Hexagonal RhIn2 from first principles

The starting structure is a calculated one from the Alexandria database (agm002309456).

How was it computed?
We optimised the atoms and lattice with plane-wave r2SCAN in our DFT code, keeping the symmetry. We then ran the hybrid HISS (our DFT code) on the result. For comparison we relaxed it with PBEsol (our DFT code) and the machine-learned potential PET-OMAD-S.

Computing times, on virtual CPUs of a shared AMD EPYC server
Method | k-points | One run
r2SCAN (our DFT code) | 5×5×9 | 59 s on 1 CPU
r2SCAN (VASP) | 5×5×9 | not given
PBEsol (our DFT code) | 5×5×9 | 34 s on 1 CPU
r2SCAN (our DFT code, second run) | 5×5×9 | 36 s on 1 CPU
HSE06 (our DFT code) | 5×5×9 | 2.3 min on 8 CPUs
HISS (our DFT code) | 5×5×9 | 1.9 min on 8 CPUs
PET-OMAD-S | n/a | under 1 s on 1 CPU
One run is the wall time to compute the 9-atom cell from scratch, at fixed geometry with those k-points, plus any analysis of its bands, orbitals and charges, which differs between methods.

HISS tends to make a metal's bands too wide and its moments too large, so a GGA is often nearer to measurement. HISS is a doubly range-separated hybrid on PBE, with exact exchange only at middle range. The density of states is a broadened average over interpolated bands, and can be 20% or more from the value at the Fermi level itself.

Where are the atoms?
data_RhIn2
_symmetry_space_group_name_H-M 'P-62m'
_symmetry_Int_Tables_number 189
_cell_length_a 7.399
_cell_length_b 7.399
_cell_length_c 3.634
_cell_angle_alpha 90
_cell_angle_beta 90
_cell_angle_gamma 120
loop_
_atom_site_label
_atom_site_fract_x
_atom_site_fract_y
_atom_site_fract_z
Rh1 0 0 0
Rh2 0.3333 0.6667 0.5
In1 0 0.3916 0
In2 0 0.7302 0.5

What is known of its stability?
At 0 K, PBEsol finds no imaginary vibration at the zone centre.

What does the calculation predict?
Property | r2SCAN | PBEsol | PET-OMAD-S | HISS
Formation energy (eV/atom) | −0.338 | −0.276 | −0.281 | n/a
Volume per atom (Å³) | 19.14 | 18.76 | 18.64 | n/a
Bulk modulus (GPa) | n/a | 115 | 108 | n/a
Density of states at E_F (states/eV per atom) | 0.28 | 0.32 | n/a | 0.21
Shear modulus (GPa) | n/a | 36 | 28 | n/a
Debye temperature from elasticity (K) | n/a | 241 | 215 | n/a
Highest phonon at Γ (cm⁻¹) | n/a | 194 | 197 | n/a

It has no band gap in r2SCAN, and the states at the Fermi level are mainly In p and Rh d. It has none in HSE06 or HISS either.